Tetragonal Ni5PbSi from first principles

This crystal was built from Ni5GeSi (P4/mmm) by replacing Ge by Pb.

How was it computed?
Structure relaxed by r2SCAN in the program VASP. Also run on that structure: the hybrid HSE06 (VASP). Relaxed separately: PBEsol (VASP) and the machine-learned potential SevenNet-l3i5.

Computing times, on virtual CPUs of a shared AMD EPYC server
Method | k-points | One run
r2SCAN (VASP) | 10×10×6 | not given
r2SCAN (GPAW) | 10×10×6 | 9 min on 8 CPUs
PBEsol (VASP) | 10×10×6 | not given
r2SCAN+rVV10 (VASP) | 10×10×6 | not given
TM (VASP) | 10×10×6 | not given
HSE06 (VASP) | 8×8×6 | not given
SevenNet-l3i5 | n/a | under 1 s on 1 CPU
PBEsol+DMFT (w2dynamics) | 12×12×8 | not given
One run is the wall time to compute the 7-atom cell from scratch, at fixed geometry with those k-points, plus any analysis of its bands, orbitals and charges, which differs between methods. HSE06 (VASP) takes its exact exchange from every second k-point along each axis. DMFT's k-points and times are for primitive cells, which can have fewer atoms, and one run covers its bands and all the iterations of its loop.

The properties listed below are for a state with no moment on Ni. HSE06 tends to make a metal's bands too wide and its moments too large, so a GGA is often nearer to measurement. The density of states is a broadened average over interpolated bands, and can be 20% or more from the value at the Fermi level itself.

Where are the atoms?
The crystal is tetragonal (P4/mmm). Its primitive cell in POSCAR format:
Ni5PbSi
1.0
0 -2.6486 2.6486
0 2.6486 2.6486
-6.3993 0 0
Si Ni Pb
1 5 1
Direct
0 0 0.5
0 0 0
0 0.5 0.2988
0 0.5 0.7012
0.5 0 0.2988
0.5 0 0.7012
0.5 0.5 0

What does the calculation predict?
Property | r2SCAN | HSE06 | PBEsol | SevenNet-l3i5
Formation energy (eV/atom) | −0.107 | n/a | −0.159 | −0.122
Volume per atom (Å³) | 12.83 | n/a | 12.68 | 13.21
Bulk modulus (GPa) | n/a | n/a | n/a | 141
Density of states at E_F (states/eV per atom) | 0.24 | 0.14 | 0.25 | n/a

It has no band gap in r2SCAN, and the states at the Fermi level are mainly Ni d. It has none in HSE06 either. Dynamical mean-field theory (PBEsol+DMFT in w2dynamics; U = 8.5 eV and J = 0.93 eV on Ni d) describes the paramagnet at 600 K. Such results depend on U and J. The paramagnet is a Fermi liquid. It has a mass enhancement of 1.3 and no large unscreened d moment.

What is known of its stability?
At 0 K, SevenNet-l3i5 finds it unstable, with imaginary vibration in a supercell of 56 atoms (down to 41i cm⁻¹).